Computed properties of Ca2SeF2 (I4/mmm)

Ca2SeF2 was built from Ba2SeF2 (I4/mmm) by replacing Ba by Ca.

How was it computed?
The geometry is from r2SCAN (VASP, 520 eV cutoff) under symmetry constraints. Values from the hybrid HSE06 (VASP) follow a separate relaxation.

Computing times, on virtual CPUs of a shared AMD EPYC server
Method | k-points | One run
r2SCAN (VASP) | 6×6×6 | not given
HLE17 (VASP) | 6×6×6 | not given
GLLB-SC (GPAW) | 6×6×6 | 6.1 min on 2 CPUs
HSE06 (VASP) | 4×4×4 | not given
ωB97X (VASP) | 4×4×4 | not given
One run is the wall time to compute the 5-atom cell from scratch, at fixed geometry with those k-points, plus any analysis of its bands, orbitals and charges, which differs between methods. Semilocal runs correct the energies, forces and stresses of HSE06 (VASP) and ωB97X (VASP) for a coarse k-mesh, and a single run's time leaves them out.

For the thermal conductivity, force constants were fitted to randomly displaced supercells, with k-meshes of their own, for the phonons' Boltzmann equation with three-phonon, four-phonon and isotope scattering. The crystal is perfect, ordered and at its 0 K volume, and conduction and scattering by electrons are left out. With r2SCAN or PBEsol, half of about 90 measured crystals came within a fifth and nine in ten within a factor of 2, not counting the softest and most anharmonic, for which no value is given. Heat that tunnels between modes is added, by Wigner's formula. Where no program gave Born charges under r2SCAN, PBEsol's were used, which in eleven tests changed a value by up to 4%. A learned potential lacks long-range dipole forces, and is typically 10 to 25% from DFT. The HSE06 k-mesh is coarse, which can put its gap about 0.05 eV off.

What does the calculation predict?
Property | Method and value
Band gap (eV) | r2SCAN gives 3.25, HSE06 gives 3.68
Formation energy (eV/atom) | r2SCAN gives −3.416, HSE06 gives −3.260
Volume per atom (Å³) | r2SCAN gives 17.57, HSE06 gives 17.72
Mean lattice thermal conductivity at 300 K (W/(m K)) | r2SCAN gives 5.96

In r2SCAN the gap is indirect; the valence edge is mainly Se p; the conduction edge is mainly Ca d. ωB97X typically makes a semiconductor's gap 4.2 eV too wide. The hybrid ωB97X in the program VASP disagrees on the band gap, giving 8.28 eV. GLLB-SC in the program GPAW disagrees on the band gap, giving 5.12 eV.

What is known of its stability?
At 0 K, r2SCAN finds no imaginary vibration at the zone centre.

Where are the atoms?
{"space_group": "I4/mmm (No. 139)", "abc_angstrom": [3.792, 3.792, 12.217], "angles": [90, 90, 90], "sites": [["F", "4d", 0, 0.5, 0.25], ["Se", "2a", 0, 0, 0], ["Ca", "4e", 0, 0, 0.3591]]}